Relaxed structures: SnGe13Si2

One point defect at a time was put into SnGe13Si2: Ge vacancy (site 8 of 13); Sn vacancy; H interstitial. The perfect cell has 64 atoms. Its lattice was held, and the atoms relaxed.

A neutral Ge vacancy (site 8 of 13) in SnGe13Si2 (P3m1), 64-atom cell, relaxed in PBE:
{"group": "P3m1", "cell": {"a": 8.154, "c": 26.778}, "sites": [["Ge", "1a", 0, 0, 0.077], ["Ge", "1a", 0, 0, 0.171], ["Ge", "1a", 0, 0, 0.5801], ["Ge", "1a", 0, 0, 0.6746], ["Ge", "1b", "1/3", "2/3", 0.0456], ["Ge", "1b", "1/3", "2/3", 0.457], ["Ge", "1b", "1/3", "2/3", 0.5501], ["Ge", "1b", "1/3", "2/3", 0.7063], ["Ge", "1b", "1/3", "2/3", 0.8002], ["Ge", "1b", "1/3", "2/3", 0.9522], ["Ge", "1c", "2/3", "1/3", 0.4229], ["Ge", "1c", "2/3", "1/3", 0.921], ["Ge", "3d", 0.003, 0.5015, 0.174], ["Ge", "3d", 0.0031, 0.5016, 0.0784], ["Ge", "3d", 0.1663, 0.3326, 0.9215], ["Ge", "3d", 0.169, 0.338, 0.4226], ["Ge", "3d", 0.3167, 0.1583, 0.291], ["Ge", "3d", 0.3326, 0.1663, 0.5476], ["Ge", "3d", 0.3327, 0.1663, 0.4535], ["Ge", "3d", 0.3332, 0.1666, 0.7063], ["Ge", "3d", 0.3333, 0.1666, 0.8001], ["Ge", "3d", 0.3342, 0.1671, 0.0469], ["Ge", "3d", 0.3344, 0.1672, 0.9531], ["Ge", "3d", 0.5002, 0.0004, 0.6747], ["Ge", "3d", 0.5009, 0.0017, 0.5801], ["Si", "1b", "1/3", "2/3", 0.2068], ["Si", "1c", "2/3", "1/3", 0.829], ["Si", "3d", 0.1665, 0.3331, 0.8292], ["Si", "3d", 0.3328, 0.1664, 0.2008], ["Sn", "1c", "2/3", "1/3", 0.3217], ["Sn", "3d", 0.1995, 0.399, 0.3195]]}

A neutral Sn vacancy in SnGe13Si2 (P3m1), 64-atom cell, spin-polarized, relaxed in PBE:
{"group": "P3m1", "cell": {"a": 8.154, "c": 26.778}, "sites": [["Ge", "1a", 0, 0, 0.4178], ["Ge", "1a", 0, 0, 0.9212], ["Ge", "1b", "1/3", "2/3", 0.0805], ["Ge", "1b", "1/3", "2/3", 0.1767], ["Ge", "1b", "1/3", "2/3", 0.5796], ["Ge", "1b", "1/3", "2/3", 0.6742], ["Ge", "1c", "2/3", "1/3", 0.0452], ["Ge", "1c", "2/3", "1/3", 0.2884], ["Ge", "1c", "2/3", "1/3", 0.4546], ["Ge", "1c", "2/3", "1/3", 0.548], ["Ge", "1c", "2/3", "1/3", 0.706], ["Ge", "1c", "2/3", "1/3", 0.7995], ["Ge", "1c", "2/3", "1/3", 0.952], ["Ge", "3d", 0.0001, 0.5, 0.9204], ["Ge", "3d", 0.0023, 0.5011, 0.4242], ["Ge", "3d", 0.1236, 0.2473, 0.2933], ["Ge", "3d", 0.164, 0.328, 0.4546], ["Ge", "3d", 0.1659, 0.3318, 0.5483], ["Ge", "3d", 0.1666, 0.3331, 0.7996], ["Ge", "3d", 0.1667, 0.3335, 0.706], ["Ge", "3d", 0.1673, 0.3345, 0.9525], ["Ge", "3d", 0.1681, 0.3362, 0.0457], ["Ge", "3d", 0.3311, 0.1655, 0.1703], ["Ge", "3d", 0.3324, 0.1662, 0.0763], ["Ge", "3d", 0.3332, 0.1666, 0.6744], ["Ge", "3d", 0.3336, 0.1668, 0.5803], ["Si", "1a", 0, 0, 0.829], ["Si", "1c", "2/3", "1/3", 0.1985], ["Si", "3d", 0.0001, 0.5, 0.8286], ["Si", "3d", 0.1635, 0.3271, 0.203], ["Sn", "3d", 0.0201, 0.5101, 0.3231]]}

A neutral H interstitial in SnGe13Si2 (P3m1), 64-atom cell, relaxed in PBE:
{"group": "P3m1", "cell": {"a": 8.154, "c": 26.778}, "sites": [["Ge", "1a", 0, 0, 0.441], ["Ge", "1a", 0, 0, 0.9204], ["Ge", "1b", "1/3", "2/3", 0.0724], ["Ge", "1b", "1/3", "2/3", 0.1655], ["Ge", "1b", "1/3", "2/3", 0.5854], ["Ge", "1b", "1/3", "2/3", 0.6788], ["Ge", "1c", "2/3", "1/3", 0.0445], ["Ge", "1c", "2/3", "1/3", 0.2857], ["Ge", "1c", "2/3", "1/3", 0.4612], ["Ge", "1c", "2/3", "1/3", 0.5541], ["Ge", "1c", "2/3", "1/3", 0.708], ["Ge", "1c", "2/3", "1/3", 0.8011], ["Ge", "1c", "2/3", "1/3", 0.9517], ["Ge", "3d", 0.1661, 0.3322, 0.0437], ["Ge", "3d", 0.1663, 0.3327, 0.9512], ["Ge", "3d", 0.1665, 0.333, 0.7085], ["Ge", "3d", 0.1666, 0.3332, 0.8013], ["Ge", "3d", 0.1676, 0.3351, 0.5545], ["Ge", "3d", 0.1708, 0.3416, 0.4615], ["Ge", "3d", 0.1763, 0.3527, 0.2857], ["Ge", "3d", 0.3328, 0.1664, 0.1687], ["Ge", "3d", 0.333, 0.1665, 0.6779], ["Ge", "3d", 0.3331, 0.1665, 0.0746], ["Ge", "3d", 0.3332, 0.1666, 0.584], ["Ge", "3d", 0.5, 0.0001, 0.9208], ["Ge", "3d", 0.5011, 0.0023, 0.4293], ["H", "1a", 0, 0, 0.3787], ["Si", "1a", 0, 0, 0.8293], ["Si", "1c", "2/3", "1/3", 0.196], ["Si", "3d", 0.1686, 0.3372, 0.1957], ["Si", "3d", 0.5001, 0.0002, 0.8294], ["Sn", "1a", 0, 0, 0.3061], ["Sn", "3d", 0.5032, 0.0064, 0.3289]]}
